Relaxed structures: ZrTe2

Superlattices of ZrTe2 and VTe2 were built with (0001) interfaces. Each has n planes of Zr and then n of V, and n was varied. Each stands free: its atoms and lattice relaxed, so the two kinds of layer share one in-plane lattice. The two pure crystals are given unstrained, in the same structure.

ZrTe2 (P-3m1), relaxed in BEEF-vdW (VASP):
{"group": "P-3m1", "cell": {"a": 3.998, "c": 6.962}, "sites": [["Te", "2d", "1/3", "2/3", 0.2586], ["Zr", "1a", 0, 0, 0]]}

ZrVTe4 (P-3m1), 1 + 1 superlattice, spin-polarized, unstable to distortion according to a learned potential, relaxed in r2SCAN+D3(BJ) (VASP):
{"group": "P-3m1", "cell": {"a": 3.85, "c": 13.041}, "sites": [["Te", "2d", "1/3", "2/3", 0.3594], ["Te", "2d", "1/3", "2/3", 0.8776], ["V", "1a", 0, 0, 0], ["Zr", "1b", 0, 0, 0.5]]}

ZrVTe4 (P-3m1), 1 + 1 superlattice, spin-polarized, unstable to distortion according to a learned potential, relaxed in rev-vdW-DF2 (VASP):
{"group": "P-3m1", "cell": {"a": 3.807, "c": 13.012}, "sites": [["Te", "2d", "1/3", "2/3", 0.3562], ["Te", "2d", "1/3", "2/3", 0.8758], ["V", "1a", 0, 0, 0], ["Zr", "1b", 0, 0, 0.5]]}

ZrVTe4 (P-3m1), 1 + 1 superlattice, spin-polarized, unstable to distortion according to a learned potential, relaxed in BEEF-vdW (VASP):
{"group": "P-3m1", "cell": {"a": 3.868, "c": 13.567}, "sites": [["Te", "2d", "1/3", "2/3", 0.3628], ["Te", "2d", "1/3", "2/3", 0.8804], ["V", "1a", 0, 0, 0], ["Zr", "1b", 0, 0, 0.5]]}

ZrVTe4 (P-3m1), 2 + 2 superlattice, spin-polarized, unstable to distortion according to a learned potential, relaxed in r2SCAN+D3(BJ) (VASP):
{"group": "P-3m1", "cell": {"a": 3.862, "c": 25.959}, "sites": [["Te", "2d", "1/3", "2/3", 0.0581], ["Te", "2d", "1/3", "2/3", 0.2989], ["Te", "2d", "1/3", "2/3", 0.5605], ["Te", "2d", "1/3", "2/3", 0.8199], ["V", "2c", 0, 0, 0.1194], ["Zr", "2c", 0, 0, 0.3693]]}

ZrVTe4 (P-3m1), 2 + 2 superlattice, spin-polarized, unstable to distortion according to a learned potential, relaxed in rev-vdW-DF2 (VASP):
{"group": "P-3m1", "cell": {"a": 3.81, "c": 25.998}, "sites": [["Te", "2d", "1/3", "2/3", 0.0573], ["Te", "2d", "1/3", "2/3", 0.2975], ["Te", "2d", "1/3", "2/3", 0.5586], ["Te", "2d", "1/3", "2/3", 0.8186], ["V", "2c", 0, 0, 0.1195], ["Zr", "2c", 0, 0, 0.3695]]}

ZrVTe4 (P-3m1), 2 + 2 superlattice, spin-polarized, unstable to distortion according to a learned potential, relaxed in BEEF-vdW (VASP):
{"group": "P-3m1", "cell": {"a": 3.872, "c": 27.046}, "sites": [["Te", "2d", "1/3", "2/3", 0.0595], ["Te", "2d", "1/3", "2/3", 0.3007], ["Te", "2d", "1/3", "2/3", 0.5617], ["Te", "2d", "1/3", "2/3", 0.8211], ["V", "2c", 0, 0, 0.1193], ["Zr", "2c", 0, 0, 0.3695]]}

VTe2 (P-3m1), spin-polarized, relaxed in r2SCAN+D3(BJ) (VASP):
{"group": "P-3m1", "cell": {"a": 3.7, "c": 6.474}, "sites": [["Te", "2d", "1/3", "2/3", 0.2572], ["V", "1a", 0, 0, 0]]}

VTe2 (P-3m1), spin-polarized, relaxed in BEEF-vdW (VASP):
{"group": "P-3m1", "cell": {"a": 3.695, "c": 6.936}, "sites": [["Te", "2d", "1/3", "2/3", 0.2459], ["V", "1a", 0, 0, 0]]}
